Relaxed structures: CdHgTe2

In CdHgTe2, a fraction x of the Te atoms was replaced by Se. Every composition used one cell of 16 atoms with 8 of these sites, and the atoms and the lattice relaxed.

CdHgTeSe (Pm), relaxed in PBEsol (VASP):
{"group": "Pm", "cell": {"a": 7.304, "b": 4.461, "c": 7.729, "beta": 90.01}, "sites": [["Cd", "1a", 0.5144, 0, 0.3215], ["Cd", "1b", 0.4873, 0.5, 0.8461], ["Hg", "1a", 0.0094, 0, 0.6761], ["Hg", "1b", 0.9887, 0.5, 0.156], ["Se", "1b", 0.1248, 0.5, 0.8361], ["Se", "1b", 0.6228, 0.5, 0.1639], ["Te", "1a", 0.1282, 0, 0.3303], ["Te", "1a", 0.6243, 0, 0.6699]]}
